Relaxed structures: Cd3Hg2Se5

In Cd3Hg2Se5, every Cd atom was replaced by Mg or Zn. Each began in the structure of Cd3Hg2Se5, and the atoms and the lattice relaxed within its symmetry.

Mg3Hg2Se5 (R3m), held on the lattice of Cd3Hg2Se5, relaxed in r2SCAN (VASP):
{"group": "R3m", "cell": {"a": 4.358, "c": 53.291}, "sites": [["Hg", "3a", 0, 0, 0.1981], ["Hg", "3a", 0, 0, 0.601], ["Mg", "3a", 0, 0, 0.0021], ["Mg", "3a", 0, 0, 0.4002], ["Mg", "3a", 0, 0, 0.7986], ["Se", "3a", 0, 0, 0.1469], ["Se", "3a", 0, 0, 0.3509], ["Se", "3a", 0, 0, 0.5501], ["Se", "3a", 0, 0, 0.7492], ["Se", "3a", 0, 0, 0.9528]]}

Mg3Hg2Se5 (R3m), held on the lattice of Cd3Hg2Se5, relaxed in PBEsol (VASP):
{"group": "R3m", "cell": {"a": 4.325, "c": 52.867}, "sites": [["Hg", "3a", 0, 0, 0.3992], ["Hg", "3a", 0, 0, 0.8016], ["Mg", "3a", 0, 0, 0.2011], ["Mg", "3a", 0, 0, 0.5997], ["Mg", "3a", 0, 0, 0.9982], ["Se", "3a", 0, 0, 0.0478], ["Se", "3a", 0, 0, 0.2506], ["Se", "3a", 0, 0, 0.45], ["Se", "3a", 0, 0, 0.6493], ["Se", "3a", 0, 0, 0.8526]]}
